Relaxed structures: PbGe5

Superlattices of PbGe5 and PbSi5 were built with (010) interfaces. Each has n planes of Ge and then n of Si, and n was varied. Indices refer to the conventional cell of the ordered crystal (P21/m). On the cubic axes of the simpler crystal in which Ge and Pb aren't told apart, (010) is of the type {110}. Each stands free: its atoms and lattice relaxed, so the two kinds of layer share one in-plane lattice. The two pure crystals are given unstrained, in the same structure.

Pb2Si5Ge5 (Pm), 1 + 1 superlattice, relaxed in r2SCAN (VASP):
{"group": "Pm", "cell": {"a": 7.101, "b": 4.074, "c": 9.98, "beta": 90.32}, "sites": [["Ge", "1a", 0.0804, 0, 0.9669], ["Ge", "1a", 0.4176, 0, 0.288], ["Ge", "1a", 0.4215, 0, 0.04], ["Ge", "1a", 0.7232, 0, 0.6345], ["Ge", "1a", 0.7261, 0, 0.3908], ["Pb", "1a", 0.0898, 0, 0.6982], ["Pb", "1b", 0.9203, 0.5, 0.2962], ["Si", "1b", 0.2758, 0.5, 0.3739], ["Si", "1b", 0.2811, 0.5, 0.6093], ["Si", "1b", 0.5759, 0.5, 0.7166], ["Si", "1b", 0.5809, 0.5, 0.956], ["Si", "1b", 0.9073, 0.5, 0.0298]]}

Pb2Si5Ge5 (Pm), 1 + 1 superlattice, relaxed in PBEsol (GPAW):
{"group": "Pm", "cell": {"a": 7.108, "b": 4.074, "c": 9.964, "beta": 90.3}, "sites": [["Ge", "1a", 0.0803, 0, 0.9669], ["Ge", "1a", 0.4169, 0, 0.2873], ["Ge", "1a", 0.421, 0, 0.039], ["Ge", "1a", 0.7243, 0, 0.6352], ["Ge", "1a", 0.7254, 0, 0.3906], ["Pb", "1a", 0.0901, 0, 0.6983], ["Pb", "1b", 0.9207, 0.5, 0.2955], ["Si", "1b", 0.275, 0.5, 0.374], ["Si", "1b", 0.282, 0.5, 0.6099], ["Si", "1b", 0.5766, 0.5, 0.7176], ["Si", "1b", 0.5809, 0.5, 0.957], ["Si", "1b", 0.9068, 0.5, 0.029]]}

Pb2Si5Ge5 (P-1), 2 + 2 superlattice, relaxed in PBEsol (GPAW):
{"group": "P-1", "cell": {"a": 7.103, "b": 8.153, "c": 9.964, "alpha": 89.98, "beta": 89.7, "gamma": 89.99}, "sites": [["Ge", "2i", 0.0836, 0.8695, 0.0322], ["Ge", "2i", 0.2729, 0.1279, 0.39], ["Ge", "2i", 0.2757, 0.1304, 0.6344], ["Ge", "2i", 0.4179, 0.8691, 0.7143], ["Ge", "2i", 0.4238, 0.8683, 0.9618], ["Pb", "2i", 0.0806, 0.3805, 0.2962], ["Pb", "2i", 0.0888, 0.8689, 0.3012], ["Si", "2i", 0.0897, 0.3808, 0.03], ["Si", "2i", 0.2759, 0.6196, 0.6268], ["Si", "2i", 0.2826, 0.6211, 0.391], ["Si", "2i", 0.4166, 0.3822, 0.9561], ["Si", "2i", 0.4229, 0.3813, 0.716]]}

PbSi5 (P21/m), relaxed in PBEsol (GPAW):
{"group": "P2_1/m", "cell": {"a": 6.962, "b": 3.985, "c": 9.804, "beta": 90.41}, "sites": [["Pb", "2e", 0.084, 0.75, 0.7001], ["Si", "2e", 0.0866, 0.75, 0.9692], ["Si", "2e", 0.2796, 0.25, 0.3694], ["Si", "2e", 0.281, 0.25, 0.6078], ["Si", "2e", 0.4202, 0.75, 0.0417], ["Si", "2e", 0.4206, 0.75, 0.2843]]}
